Relaxed structures: SiS2

The crystal structure of SiS2 was changed from I-42d to Ibam, octahedral (1T) or Pna21. The composition was held, and the atoms and the lattice relaxed within each structure's symmetry.

SiS2 (I-42d), relaxed in r2SCAN+D3(BJ) (VASP):
{"group": "I-42d", "cell": {"a": 5.443, "c": 8.723}, "sites": [["S", "8d", 0.2251, 0.75, 0.125], ["Si", "4a", 0, 0, 0]]}

SiS2 (I-42d), relaxed in rev-vdW-DF2 (VASP):
{"group": "I-42d", "cell": {"a": 5.429, "c": 8.788}, "sites": [["S", "8d", 0.2311, 0.75, 0.125], ["Si", "4a", 0, 0, 0]]}

SiS2 (I-42d), relaxed in LDA (Quantum ESPRESSO):
{"group": "I-42d", "cell": {"a": 5.36, "c": 8.62}, "sites": [["S", "8d", 0.2335, 0.75, 0.125], ["Si", "4a", 0, 0, 0]]}

SiS2 (I-42d), relaxed in r2SCAN+D4 (VASP):
{"group": "I-42d", "cell": {"a": 5.465, "c": 8.716}, "sites": [["S", "8d", 0.2236, 0.75, 0.125], ["Si", "4a", 0, 0, 0]]}

SiS2 (Ibam), relaxed in r2SCAN+D3(BJ) (VASP):
{"group": "Ibam", "cell": {"a": 5.485, "b": 9.58, "c": 5.512}, "sites": [["S", "8j", 0.212, 0.1181, 0.5], ["Si", "4a", 0, 0, 0.25]]}

SiS2 (Ibam), relaxed in rev-vdW-DF2 (VASP):
{"group": "Ibam", "cell": {"a": 5.485, "b": 9.461, "c": 5.564}, "sites": [["S", "8j", 0.215, 0.1199, 0.5], ["Si", "4a", 0, 0, 0.25]]}

SiS2 (Ibam), relaxed in LDA (Quantum ESPRESSO) (doubtful: it relaxed to a cell whose proportions differ from the given one's by over 8%):
{"group": "Ibam", "cell": {"a": 5.693, "b": 8.692, "c": 5.5}, "sites": [["S", "8j", 0.2093, 0.1267, 0.5], ["Si", "4a", 0, 0, 0.25]]}

SiS2 (Ibam), relaxed in r2SCAN+D4 (VASP):
{"group": "Ibam", "cell": {"a": 5.521, "b": 9.646, "c": 5.519}, "sites": [["S", "8j", 0.2103, 0.1174, 0.5], ["Si", "4a", 0, 0, 0.25]]}

SiS2 (Pna21), relaxed in r2SCAN+D3(BJ) (VASP):
{"group": "Pna2_1", "cell": {"a": 5.849, "b": 7.612, "c": 5.748}, "sites": [["S", "4a", 0.0518, 0.1189, 0.3726], ["S", "4a", 0.0824, 0.6387, 0.3827], ["Si", "4a", 0.0714, 0.1247, 0.0007]]}

SiS2 (Pna21), relaxed in rev-vdW-DF2 (VASP):
{"group": "Pna2_1", "cell": {"a": 5.865, "b": 7.589, "c": 5.764}, "sites": [["S", "4a", 0.0538, 0.1222, 0.3754], ["S", "4a", 0.0793, 0.6355, 0.3799], ["Si", "4a", 0.0729, 0.1246, 0.0007]]}

SiS2 (Pna21), relaxed in LDA (Quantum ESPRESSO):
{"group": "Pna2_1", "cell": {"a": 5.772, "b": 7.482, "c": 5.662}, "sites": [["S", "4a", 0.0552, 0.1236, 0.3779], ["S", "4a", 0.0771, 0.6345, 0.3775], ["Si", "4a", 0.0739, 0.1245, 0.0007]]}

SiS2 (Pna21), relaxed in r2SCAN+D4 (VASP):
{"group": "Pna2_1", "cell": {"a": 5.856, "b": 7.646, "c": 5.758}, "sites": [["S", "4a", 0.0509, 0.1182, 0.3722], ["S", "4a", 0.0832, 0.6396, 0.3832], ["Si", "4a", 0.0708, 0.1247, 0.0006]]}
